Crystal record: SrBi2In2O7 (R32)

This crystal was built from SrBi2Al2O7 (R32) by replacing Al by In.

How was it computed?
The geometry is from r2SCAN (our DFT code, 500 eV cutoff) under symmetry constraints. Single-point runs followed with the hybrid HSE06 (our DFT code). Values from PBEsol (our DFT code) follow a separate relaxation.

Computing times, on virtual CPUs of a shared AMD EPYC server
Method | k-points | One run
r2SCAN (our DFT code) | 5×5×5 | 65 s on 1 CPU
PBEsol (our DFT code) | 5×5×5 | 41 s on 1 CPU
r2SCAN (our DFT code, second run) | 5×5×5 | 33 s on 1 CPU
MS-PBEl (VASP) | 5×5×5 | not given
HSE06 (our DFT code) | 3×3×3 | 77 s on 1 CPU
DD-r2SCANH (our DFT code) | 3×3×3 | 61 s on 2 CPUs
HSE06+BSE (VASP) | 5×5×5 | not given
One run is the wall time to compute the 12-atom cell from scratch, at fixed geometry with those k-points, plus any analysis of its bands, orbitals and charges, which differs between methods. One run of DD-r2SCANH (our DFT code) leaves out the run for its permittivity. The time of a method with +BSE in its name includes its semilocal bands and screening, but not the run whose gap it borrows.

A machine-learned potential finds that this structure, once disturbed, distorts and gains at least 61 meV per atom. Spin-orbit coupling is left out of the properties listed below, though the crystal holds Bi.

Where are the atoms?
The crystal is trigonal (R32). Its primitive cell in fractional coordinates:
a, b, c = 5.747, 5.747, 8.777 Å; α, β, γ = 109.11°, 109.11°, 60°
O 0.5 0.5 0.5
O 0.0342 0.4295 0.1902
O 0.7264 0.0342 0.1902
O 0.4295 0.7264 0.1902
O 0.2736 0.5705 0.8098
O 0.5705 0.9658 0.8098
O 0.9658 0.2736 0.8098
In 0.4172 0.4172 0.2516
In 0.5828 0.5828 0.7484
Sr 0 0 0
Bi 0.2233 0.2233 0.6698
Bi 0.7767 0.7767 0.3302

What does the calculation predict?
Band gap (eV): r2SCAN gives 3.29, HSE06 gives 4.14, PBEsol gives 2.81
Formation energy (eV/atom): r2SCAN gives −1.667, PBEsol gives −1.528
Volume per atom (Å³): r2SCAN gives 19.37, PBEsol gives 19.23
Harmonic-mean electron mass (m_e): r2SCAN gives 1.152, PBEsol gives 1.206

In r2SCAN the gap is indirect; the valence edge is mainly O p; the conduction edge is mainly Bi p and O p. The hybrid DD-r2SCANH in our DFT code disagrees on the band gap, giving 5.31 eV. Excitons were added by the Bethe-Salpeter equation (HSE06+BSE, in VASP), on PBEsol bands moved rigidly to the gap of HSE06. In tests, such excitons' binding energies lay up to 35% above those of published calculations. The ions are held still. In a polar crystal their screening weakens the real binding, at times severalfold if it is well under 1 eV. The equation's k-mesh and limited bands can put its refractive index 5% off, or 10% near the absorption edge. HSE06's gap is often 1 to 3 eV too narrow in a wide-gap crystal, and about 1 eV in a thin film, which puts the excitons too low by as much, and an index up to 15% too high. In HSE06+BSE, the lowest direct exciton's binding energy is 0.92 eV, the lowest bright exciton's energy is 3.33 eV and the mean refractive index at 589 nm is 2.17. The binding energy counts from the smallest direct gap, and that exciton is bright.

What is known of its stability?
At 0 K, r2SCAN finds it unstable, with imaginary vibration at the zone centre (down to 80i cm⁻¹).